Monoclinic In4Al2AsPSb4 from first principles

In4Al2AsPSb4 was derived from In2AlPSb2 (Imm2; itself made from InSb by substitution) by replacing 50% of the P by As in an ordered pattern.

Structure relaxed by HSE06 in our DFT code. Relaxed separately: r2SCAN (our DFT code) and the machine-learned potential SevenNet-0+D3(BJ).

Computing times, on virtual CPUs of a shared AMD EPYC server
Method | k-points | One run
HSE06 (our DFT code) | 4×4×4 | 1.8 min on 4 CPUs
r2SCAN (our DFT code) | 4×4×4 | 1.9 min on 1 CPU
LAK (VASP) | 4×4×4 | not given
B3LYP (our DFT code) | 3×3×3 | 1.8 min on 2 CPUs
SevenNet-0+D3(BJ) | n/a | under 1 s on 1 CPU
One run is the wall time to compute the 12-atom cell from scratch, at fixed geometry with those k-points, plus any analysis of its bands, orbitals and charges, which differs between methods. Semilocal runs correct the energies, forces and stresses of B3LYP (our DFT code) for a coarse k-mesh, and a single run's time leaves them out.

Spin-orbit coupling is left out of the properties listed below, though the crystal holds Sb. The formation energy's elemental references include orthorhombic P.

data_In4Al2AsPSb4
_symmetry_space_group_name_H-M 'C2'
_symmetry_Int_Tables_number 5
_cell_length_a 6.222
_cell_length_b 18.688
_cell_length_c 6.222
_cell_angle_alpha 90
_cell_angle_beta 90.49
_cell_angle_gamma 90
loop_
_atom_site_label
_atom_site_fract_x
_atom_site_fract_y
_atom_site_fract_z
Al1 0.2437 0.5925 0.243
As1 0 0.1583 0.5
P1 0 0.6589 0
In1 0.2534 0.2369 0.2447
In2 0.2505 0.4201 0.7466
Sb1 0 0.5132 0.5
Sb2 0 0.0122 0
Sb3 0 0.8284 0.5
Sb4 0 0.3299 0

At 0 K, HSE06 finds no imaginary vibration at the zone centre.

Band gap (eV): HSE06 gives 0.67, r2SCAN gives 0.42
Formation energy (eV/atom): HSE06 gives −0.273, r2SCAN gives −0.287, SevenNet-0+D3(BJ) gives −0.109
Volume per atom (Å³): HSE06 gives 30.14, r2SCAN gives 30.24, SevenNet-0+D3(BJ) gives 29.96
Bulk modulus (GPa): SevenNet-0+D3(BJ) gives 50

In HSE06 the gap is direct in this ordered cell. Local-orbital WC in the program SIESTA disagrees on the band gap, giving 0.03 eV. AM05 in the program VASP disagrees on the band gap, giving 0.04 eV.